Relaxed structures: Zn3CdCl8

One point defect at a time was put into Zn3CdCl8: Cl vacancy (next to 1 Cd and 2 Zn); Cd-on-Zn antisite. The perfect cell has 24 atoms. Its lattice was held, and the atoms relaxed.

Zn3CdCl8 (R-3m), relaxed in rev-vdW-DF2 (VASP):
{"group": "R-3m", "cell": {"a": 7.279, "c": 17.366}, "sites": [["Cd", "3b", 0, 0, 0.5], ["Cl", "6c", 0, 0, 0.2458], ["Cl", "18h", 0.0171, 0.5085, 0.7529], ["Zn", "9d", 0, 0.5, 0.5]]}

Zn3CdCl8 (R-3m), relaxed in LDA (SIESTA):
{"group": "R-3m", "cell": {"a": 7.079, "c": 16.503}, "sites": [["Cd", "3b", 0, 0, 0.5], ["Cl", "6c", 0, 0, 0.2484], ["Cl", "18h", 0.0174, 0.5087, 0.7498], ["Zn", "9d", 0, 0.5, 0.5]]}

A neutral Cl vacancy (next to 1 Cd and 2 Zn) in Zn3CdCl8 (R-3m), 24-atom cell, spin-polarized, relaxed in r2SCAN+D3(BJ) (VASP):
23
Lattice="-7.236 0 0 3.618 -6.2665 0 0 -4.1777 11.5946" pbc="T T T"
Zn -0.041 -6.243 0.054
Cd 1.242 -2.806 0.98
Cl 1.921 -5.425 1.341
Cl -1.847 -5.2 1.35
Cl -3.386 -2.084 1.341
Cl -3.634 -6.38 4.372
Cl 0.161 -6.359 4.359
Cl -5.351 -3.177 4.379
Cl -1.719 -3.062 4.372
Zn -5.354 -5.277 5.746
Zn -3.534 -2.125 5.746
Cd -1.74 -5.262 5.757
Zn -7.169 -2.127 5.793
Cl -1.73 -7.465 7.137
Cl 1.864 -7.343 7.114
Cl -3.648 -4.161 7.135
Cl 0.173 -4.169 7.137
Cl -3.705 -8.305 10.039
Cl -1.803 -5.226 10.211
Cl -0.073 -8.316 10.383
Cl -5.498 -5.179 10.383
Zn -3.658 -10.211 11.305
Zn -2.031 -7.393 11.305

A neutral Cl vacancy (next to 1 Cd and 2 Zn) in Zn3CdCl8 (R-3m), 24-atom cell, spin-polarized, relaxed in rev-vdW-DF2 (VASP):
23
Lattice="-7.2793 0 0 3.6397 -6.3041 0 0 -4.2027 11.5774" pbc="T T T"
Zn -0.041 -6.28 0.037
Cd 1.267 -2.833 1.008
Cl 1.949 -5.482 1.355
Cl -1.835 -5.245 1.365
Cl -3.377 -2.098 1.355
Cl 0.158 -6.395 4.34
Cl -3.66 -6.415 4.351
Cl -5.39 -3.192 4.357
Cl -1.734 -3.079 4.351
Zn -5.394 -5.305 5.746
Cd -1.755 -5.291 5.742
Zn -3.562 -2.132 5.746
Zn -7.221 -2.135 5.781
Cl -1.747 -7.504 7.14
Cl 1.87 -7.384 7.121
Cl -3.673 -4.184 7.139
Cl 0.166 -4.192 7.14
Cl -3.729 -8.354 10.015
Cl -1.833 -5.246 10.161
Cl -0.068 -8.357 10.355
Cl -5.536 -5.219 10.355
Zn -3.68 -10.279 11.286
Zn -2.037 -7.434 11.286

A neutral Cl vacancy (next to 1 Cd and 2 Zn) in Zn3CdCl8 (R-3m), 24-atom cell, spin-polarized, relaxed in LDA (SIESTA) (doubtful):
23
Lattice="-7.0792 0 0 3.5396 -6.1308 0 0 -4.0872 11.0017" pbc="T T T"
Zn -3.511 -0.016 0.016
Cd 1.193 -2.732 0.768
Cl -1.769 -5.109 1.333
Cl 1.858 -5.277 1.351
Cl -3.35 -2.036 1.351
Cl -3.579 -6.229 4.081
Cl 0.128 -6.205 4.072
Cl -5.276 -3.085 4.091
Cl -1.704 -2.983 4.081
Zn -5.268 -5.142 5.451
Cd -1.726 -5.134 5.474
Zn -7.042 -2.065 5.5
Zn -3.49 -2.063 5.451
Cl 1.797 -7.168 6.809
Cl -3.598 -4.053 6.839
Cl -1.718 -7.292 6.85
Cl 0.147 -4.062 6.85
Cl -3.635 -8.119 9.571
Cl -0.026 -8.195 9.732
Cl -5.305 -5.077 9.732
Cl -1.699 -5.15 9.665
Zn -3.521 -10.045 10.812
Zn -1.91 -7.255 10.812

A neutral Cd-on-Zn antisite in Zn3CdCl8 (R-3m), 24-atom cell, relaxed in r2SCAN+D3(BJ) (VASP):
{"group": "C2/m", "cell": {"a": 12.533, "b": 7.236, "c": 12.324, "beta": 109.81}, "sites": [["Cd", "2a", 0, 0, 0], ["Cd", "2b", 0, 0.5, 0], ["Cd", "2c", 0, 0, 0.5], ["Cl", "4i", 0.128, 0.5, 0.3829], ["Cl", "4i", 0.1334, 0, 0.8782], ["Cl", "4i", 0.1341, 0.5, 0.8793], ["Cl", "4i", 0.1354, 0, 0.3801], ["Cl", "8j", 0.1272, 0.2633, 0.6189], ["Cl", "8j", 0.1355, 0.2501, 0.1254], ["Zn", "2d", 0, 0.5, 0.5], ["Zn", "4e", 0.25, 0.25, 0], ["Zn", "4f", 0.25, 0.25, 0.5]]}

A neutral Cd-on-Zn antisite in Zn3CdCl8 (R-3m), 24-atom cell, relaxed in rev-vdW-DF2 (VASP):
{"group": "C2/m", "cell": {"a": 12.608, "b": 7.279, "c": 12.317, "beta": 109.95}, "sites": [["Cd", "2a", 0, 0, 0], ["Cd", "2b", 0, 0.5, 0], ["Cd", "2c", 0, 0, 0.5], ["Cl", "4i", 0.1276, 0.5, 0.3817], ["Cl", "4i", 0.1329, 0, 0.877], ["Cl", "4i", 0.1336, 0.5, 0.8781], ["Cl", "4i", 0.1348, 0, 0.3789], ["Cl", "8j", 0.1274, 0.263, 0.6201], ["Cl", "8j", 0.1356, 0.2501, 0.1264], ["Zn", "2d", 0, 0.5, 0.5], ["Zn", "4e", 0.25, 0.25, 0], ["Zn", "4f", 0.25, 0.25, 0.5]]}

A neutral Cd-on-Zn antisite in Zn3CdCl8 (R-3m), 24-atom cell, relaxed in LDA (SIESTA):
{"group": "C2/m", "cell": {"a": 12.262, "b": 7.079, "c": 11.736, "beta": 110.38}, "sites": [["Cd", "2a", 0, 0, 0], ["Cd", "2b", 0, 0.5, 0], ["Cd", "2c", 0, 0, 0.5], ["Cl", "4i", 0.1261, 0.5, 0.3778], ["Cl", "4i", 0.1321, 0, 0.8725], ["Cl", "4i", 0.1327, 0.5, 0.8736], ["Cl", "4i", 0.1335, 0, 0.3742], ["Cl", "8j", 0.129, 0.2633, 0.6247], ["Cl", "8j", 0.1372, 0.2502, 0.1317], ["Zn", "2d", 0, 0.5, 0.5], ["Zn", "4e", 0.25, 0.25, 0], ["Zn", "4f", 0.25, 0.25, 0.5]]}
